Monoclinic InBAlAs3 from first principles

This crystal was modelled from InGaAlSb3 (Cm; itself made from GaSb by substitution) by replacing Sb by As, then replacing Ga by B.

r2SCAN: meta-GGA DFT (our DFT code), gave the structure
HSE06@PBE: hybrid DFT (GPAW), at the r2SCAN geometry
PBEsol: plane-wave DFT (Quantum ESPRESSO), relaxed for itself
PET-OMat-S: machine-learned potential, relaxed for itself

Computing times, on virtual CPUs of a shared Intel Xeon (Granite Rapids) server
Method | k-points | One run
r2SCAN (our DFT code) | 10×10×8 | not given
r2SCAN (GPAW) | 10×10×8 | 6.9 min on 8 CPUs
PBEsol (Quantum ESPRESSO) | 10×10×8 | not given
HSE06@PBE (GPAW) | 6×6×4 | 5.2 min on 4 CPUs
PET-OMat-S | n/a | under 1 s on 1 CPU
One run is the wall time to compute the 6-atom cell from scratch, at fixed geometry with those k-points, plus any analysis of its bands, orbitals and charges, which differs between methods.

Property | Method and value
Band gap (eV) | r2SCAN gives 0.64, HSE06@PBE gives 1.02, PBEsol gives 0.28
Formation energy (eV/atom) | r2SCAN gives −0.212, PBEsol gives −0.070, PET-OMat-S gives −0.092
Volume per atom (Å³) | r2SCAN gives 21.06, PBEsol gives 20.88, PET-OMat-S gives 21.62
Bulk modulus (GPa) | PET-OMat-S gives 71
Harmonic-mean hole mass (m_e) | r2SCAN gives 0.16

In r2SCAN the gap is indirect; the valence edge is mainly As p.

At 0 K, PET-OMat-S finds no imaginary vibration in a supercell of 48 atoms.

The crystal is monoclinic (Cm). Its primitive cell in fractional coordinates:
a, b, c = 6.753, 6.753, 5.632 Å; α, β, γ = 114.54°, 114.54°, 33.09°
Al 0.661 0.661 0.66
B 0.0017 0.0017 0.0103
In 0.3377 0.3377 0.3416
As 0.5098 0.5098 0.8152
As 0.848 0.848 0.0434
As 0.1419 0.1419 0.3794

Al has 4 As at 2.43 to 2.47 Å; In has 4 As at 2.59 to 2.63 Å; B has 4 As at 2.08 to 2.24 Å.